Tetragonal IrNiAs from first principles

This crystal was built from RhNiAs (P4/nmm) by replacing Rh by Ir.

We optimised the atoms and lattice with plane-wave PBEsol in VASP, keeping the symmetry. For comparison we relaxed it with the machine-learned potential PET-OMat-S and LAK (VASP).

Computing times, on virtual CPUs of a shared server
Method | k-points | One run
PBEsol (VASP) | 10×10×6 | 73 s on 1 CPU
LAK (VASP) | 10×10×6 | 3.9 min on 2 CPUs
PET-OMat-S | n/a | under 1 s on 1 CPU
One run is the wall time to compute the 6-atom cell from scratch, at fixed geometry with those k-points, plus any analysis of its bands, orbitals and charges, which differs between methods.

The density of states is a broadened average over interpolated bands, and can be 20% or more from the value at the Fermi level itself. The orbitals' densities at the program's own Fermi level add up to more than the PBEsol density of states. Two such values in three are over 10% too low, and some by half. The properties listed below are for a state with no moment on Ni.

The crystal is tetragonal (P4/nmm). Its primitive cell in POSCAR format:
IrNiAs
1.0
3.6028 0 0
0 3.6028 0
0 0 6.0747
Ni As Ir
2 2 2
Direct
0.5 0.5 0
0 0 0
0.5 0 0.2496
0 0.5 0.7504
0.5 0 0.6385
0 0.5 0.3615

Method | Formation energy (eV/atom) | Volume per atom (Å³) | Bulk modulus (GPa) | Density of states at E_F (states/eV per atom)
PBEsol | −0.119 | 13.14 | n/a | 0.14
PET-OMat-S | −0.066 | 13.58 | 206 | n/a
LAK | n/a | 13.72 | n/a | 0.13

It has no band gap in PBEsol, and the states at the Fermi level are mainly Ni d and Ir d.

At 0 K, PET-OMat-S finds no imaginary vibration in a supercell of 48 atoms.